Relaxed structures: Ti3VMn4

In Ti3VMn4, a fraction x of the V atoms was replaced by Cr. Every composition used one cell of 16 atoms with 2 of these sites, and the atoms and the lattice relaxed.

Ti3VMn4 (P4/mmm), relaxed in PBEsol (our DFT code):
{"group": "P4/mmm", "cell": {"a": 2.909, "c": 11.677}, "sites": [["Mn", "2h", 0.5, 0.5, 0.1272], ["Mn", "2h", 0.5, 0.5, 0.3823], ["Ti", "1a", 0, 0, 0], ["Ti", "2g", 0, 0, 0.2522], ["V", "1b", 0, 0, 0.5]]}

Ti3VMn4 (P4/mmm), relaxed in vdW-DF3-opt2 (Quantum ESPRESSO):
{"group": "P4/mmm", "cell": {"a": 2.922, "c": 11.729}, "sites": [["Mn", "2h", 0.5, 0.5, 0.1273], ["Mn", "2h", 0.5, 0.5, 0.3823], ["Ti", "1a", 0, 0, 0], ["Ti", "2g", 0, 0, 0.2522], ["V", "1b", 0, 0, 0.5]]}

Ti6VCrMn8 (I4/mmm), relaxed in vdW-DF3-opt2 (Quantum ESPRESSO):
{"group": "I4/mmm", "cell": {"a": 4.119, "c": 23.426}, "sites": [["Cr", "2a", 0, 0, 0], ["Mn", "8g", 0, 0.5, 0.058], ["Mn", "8g", 0, 0.5, 0.186], ["Ti", "4e", 0, 0, 0.1237], ["Ti", "4e", 0, 0, 0.2501], ["Ti", "4e", 0, 0, 0.3763], ["V", "2b", 0, 0, 0.5]]}

Ti6VCrMn8 (I4/mmm), relaxed in r2SCAN (our DFT code):
{"group": "I4/mmm", "cell": {"a": 4.127, "c": 23.52}, "sites": [["Cr", "2a", 0, 0, 0], ["Mn", "8g", 0, 0.5, 0.0575], ["Mn", "8g", 0, 0.5, 0.1859], ["Ti", "4e", 0, 0, 0.1237], ["Ti", "4e", 0, 0, 0.2501], ["Ti", "4e", 0, 0, 0.3763], ["V", "2b", 0, 0, 0.5]]}

Ti3CrMn4 (P4/mmm), spin-polarized, relaxed in PBEsol (our DFT code):
{"group": "P4/mmm", "cell": {"a": 2.89, "c": 11.668}, "sites": [["Cr", "1b", 0, 0, 0.5], ["Mn", "2h", 0.5, 0.5, 0.1288], ["Mn", "2h", 0.5, 0.5, 0.3854], ["Ti", "1a", 0, 0, 0], ["Ti", "2g", 0, 0, 0.2524]]}

Ti3CrMn4 (P4/mmm), spin-polarized, relaxed in r2SCAN (our DFT code) (doubtful):
{"group": "P4/mmm", "cell": {"a": 3.015, "c": 12.311}, "sites": [["Cr", "1b", 0, 0, 0.5], ["Mn", "2h", 0.5, 0.5, 0.1244], ["Mn", "2h", 0.5, 0.5, 0.3776], ["Ti", "1a", 0, 0, 0], ["Ti", "2g", 0, 0, 0.2449]]}
